Relaxed structures: TaRh2Al

Films of TaRh2Al with (100) faces were cut to different thicknesses. Each has the bulk's composition, and bare surfaces. Indices refer to the conventional cell of the ordered crystal (I4/mmm). On the tetragonal axes of the simpler crystal in which Al and Ta aren't told apart, (100) is of the type {110}. The in-plane lattice was held at the bulk's, and all atoms relaxed.

TaRh2Al (I4/mmm), relaxed in r2SCAN (VASP):
{"group": "I4/mmm", "cell": {"a": 4.056, "c": 7.177}, "sites": [["Al", "2b", 0, 0, 0.5], ["Rh", "4d", 0, 0.5, 0.25], ["Ta", "2a", 0, 0, 0]]}

TaRh2Al (I4/mmm), relaxed in mBEEF (VASP):
{"group": "I4/mmm", "cell": {"a": 4.023, "c": 7.126}, "sites": [["Al", "2b", 0, 0, 0.5], ["Rh", "4d", 0, 0.5, 0.25], ["Ta", "2a", 0, 0, 0]]}

The (100) surface of TaRh2Al (I4/mmm), 4.0 Å film, relaxed in r2SCAN (VASP):
8
Lattice="7.1768 0 0 0 4.0558 0 0 0 15.0199" pbc="T T F"
Al 0 2.028 6.397
Rh 1.847 0 6.572
Rh 5.329 0 6.572
Ta 3.588 2.028 6.632
Ta 0 0 8.388
Rh 1.741 2.028 8.448
Rh 5.436 2.028 8.448
Al 3.588 0 8.623

The (100) surface of TaRh2Al (I4/mmm), 4.0 Å film, relaxed in PBEsol (GPAW):
8
Lattice="7.1802 0 0 0 4.0395 0 0 0 15.0199" pbc="T T F"
Al 0 2.02 6.372
Rh 1.86 0 6.576
Rh 5.321 0 6.576
Ta 3.59 2.02 6.646
Ta 0 0 8.374
Rh 1.731 2.02 8.444
Rh 5.45 2.02 8.444
Al 3.59 0 8.648

The (100) surface of TaRh2Al (I4/mmm), 4.0 Å film, relaxed in mBEEF (VASP):
8
Lattice="7.126 0 0 0 4.0231 0 0 0 15.0199" pbc="T T F"
Al 0 2.012 6.424
Rh 1.797 0 6.579
Rh 5.329 0 6.579
Ta 3.563 2.012 6.631
Ta 0 0 8.389
Rh 1.766 2.012 8.441
Rh 5.36 2.012 8.441
Al 3.563 0 8.596

The (100) surface of TaRh2Al (I4/mmm), 6.1 Å film, relaxed in r2SCAN (VASP):
12
Lattice="7.1768 0 0 0 4.0558 0 0 0 17.0398" pbc="T T F"
Al 0 2.028 6.444
Ta 3.588 2.028 6.425
Rh 1.896 0 6.589
Rh 5.281 0 6.589
Ta 0 0 8.52
Al 3.588 0 8.52
Rh 1.94 2.028 8.52
Rh 5.237 2.028 8.52
Rh 1.896 0 10.451
Rh 5.281 0 10.451
Al 0 2.028 10.595
Ta 3.588 2.028 10.614

The (100) surface of TaRh2Al (I4/mmm), 6.1 Å film, relaxed in PBEsol (GPAW):
12
Lattice="7.1802 0 0 0 4.0395 0 0 0 17.0398" pbc="T T F"
Al 0 2.02 6.437
Ta 3.59 2.02 6.441
Rh 1.888 0 6.597
Rh 5.292 0 6.597
Ta 0 0 8.52
Al 3.59 0 8.52
Rh 1.928 2.02 8.52
Rh 5.253 2.02 8.52
Rh 1.888 0 10.443
Rh 5.292 0 10.443
Al 0 2.02 10.603
Ta 3.59 2.02 10.599

The (100) surface of TaRh2Al (I4/mmm), 6.1 Å film, relaxed in mBEEF (VASP):
12
Lattice="7.126 0 0 0 4.0231 0 0 0 17.0398" pbc="T T F"
Ta 3.563 2.012 6.441
Al 0 2.012 6.47
Rh 1.88 0 6.598
Rh 5.246 0 6.598
Ta 0 0 8.52
Al 3.563 0 8.52
Rh 1.938 2.012 8.52
Rh 5.188 2.012 8.52
Rh 1.88 0 10.442
Rh 5.246 0 10.442
Al 0 2.012 10.57
Ta 3.563 2.012 10.599

The (100) surface of TaRh2Al (I4/mmm), 8.1 Å film, relaxed in r2SCAN (VASP):
16
Lattice="7.1768 0 0 0 4.0558 0 0 0 19.0598" pbc="T T F"
Al 0 2.028 6.365
Ta 3.588 2.028 6.472
Rh 1.896 0 6.579
Rh 5.281 0 6.579
Ta 0 0 8.414
Al 3.588 0 8.546
Rh 1.872 2.028 8.524
Rh 5.305 2.028 8.524
Rh 1.717 0 10.536
Rh 5.46 0 10.536
Al 0 2.028 10.514
Ta 3.588 2.028 10.646
Rh 1.693 2.028 12.48
Rh 5.484 2.028 12.48
Ta 0 0 12.588
Al 3.588 0 12.695

The (100) surface of TaRh2Al (I4/mmm), 8.1 Å film, relaxed in PBEsol (GPAW):
16
Lattice="7.1802 0 0 0 4.0395 0 0 0 19.0598" pbc="T T F"
Al 0 2.02 6.37
Ta 3.59 2.02 6.492
Rh 1.896 0 6.592
Rh 5.284 0 6.592
Ta 0 0 8.418
Rh 1.865 2.02 8.527
Rh 5.315 2.02 8.527
Al 3.59 0 8.56
Rh 1.725 0 10.533
Rh 5.455 0 10.533
Al 0 2.02 10.5
Ta 3.59 2.02 10.641
Rh 1.694 2.02 12.468
Rh 5.486 2.02 12.468
Ta 0 0 12.568
Al 3.59 0 12.69

The (100) surface of TaRh2Al (I4/mmm), 8.1 Å film, relaxed in mBEEF (VASP):
16
Lattice="7.126 0 0 0 4.0231 0 0 0 19.0598" pbc="T T F"
Al 0 2.012 6.399
Ta 3.563 2.012 6.494
Rh 1.879 0 6.607
Rh 5.247 0 6.607
Ta 0 0 8.423
Rh 1.863 2.012 8.528
Rh 5.263 2.012 8.528
Al 3.563 0 8.554
Rh 1.7 0 10.532
Rh 5.426 0 10.532
Al 0 2.012 10.506
Ta 3.563 2.012 10.637
Rh 1.684 2.012 12.453
Rh 5.442 2.012 12.453
Ta 0 0 12.566
Al 3.563 0 12.661

The (100) surface of TaRh2Al (I4/mmm), 10.1 Å film, relaxed in r2SCAN (VASP):
20
Lattice="7.1768 0 0 0 4.0558 0 0 0 21.0797" pbc="T T F"
Al 0 2.028 6.348
Ta 3.588 2.028 6.434
Rh 1.886 0 6.568
Rh 5.291 0 6.568
Ta 0 0 8.427
Al 3.588 0 8.496
Rh 1.856 2.028 8.512
Rh 5.321 2.028 8.512
Rh 1.757 0 10.54
Rh 5.42 0 10.54
Al 0 2.028 10.54
Ta 3.588 2.028 10.54
Al 3.588 0 12.584
Rh 1.856 2.028 12.568
Rh 5.321 2.028 12.568
Ta 0 0 12.653
Rh 1.886 0 14.512
Rh 5.291 0 14.512
Ta 3.588 2.028 14.646
Al 0 2.028 14.731

The (100) surface of TaRh2Al (I4/mmm), 10.1 Å film, relaxed in PBEsol (GPAW):
20
Lattice="7.1802 0 0 0 4.0395 0 0 0 21.0797" pbc="T T F"
Al 0 2.02 6.357
Ta 3.59 2.02 6.461
Rh 1.886 0 6.584
Rh 5.294 0 6.584
Ta 0 0 8.435
Al 3.59 0 8.515
Rh 1.847 2.02 8.52
Rh 5.333 2.02 8.52
Rh 1.759 0 10.54
Rh 5.421 0 10.54
Al 0 2.02 10.54
Ta 3.59 2.02 10.54
Ta 0 0 12.645
Al 3.59 0 12.565
Rh 1.847 2.02 12.56
Rh 5.333 2.02 12.56
Rh 1.886 0 14.496
Rh 5.294 0 14.496
Ta 3.59 2.02 14.619
Al 0 2.02 14.723

The (100) surface of TaRh2Al (I4/mmm), 10.1 Å film, relaxed in mBEEF (VASP):
20
Lattice="7.126 0 0 0 4.0231 0 0 0 21.0797" pbc="T T F"
Al 0 2.012 6.385
Ta 3.563 2.012 6.462
Rh 1.871 0 6.591
Rh 5.255 0 6.591
Ta 0 0 8.44
Al 3.563 0 8.506
Rh 1.847 2.012 8.52
Rh 5.279 2.012 8.52
Rh 1.757 0 10.54
Rh 5.369 0 10.54
Al 0 2.012 10.54
Ta 3.563 2.012 10.54
Ta 0 0 12.64
Al 3.563 0 12.574
Rh 1.847 2.012 12.559
Rh 5.279 2.012 12.559
Rh 1.871 0 14.489
Rh 5.255 0 14.489
Ta 3.563 2.012 14.618
Al 0 2.012 14.695
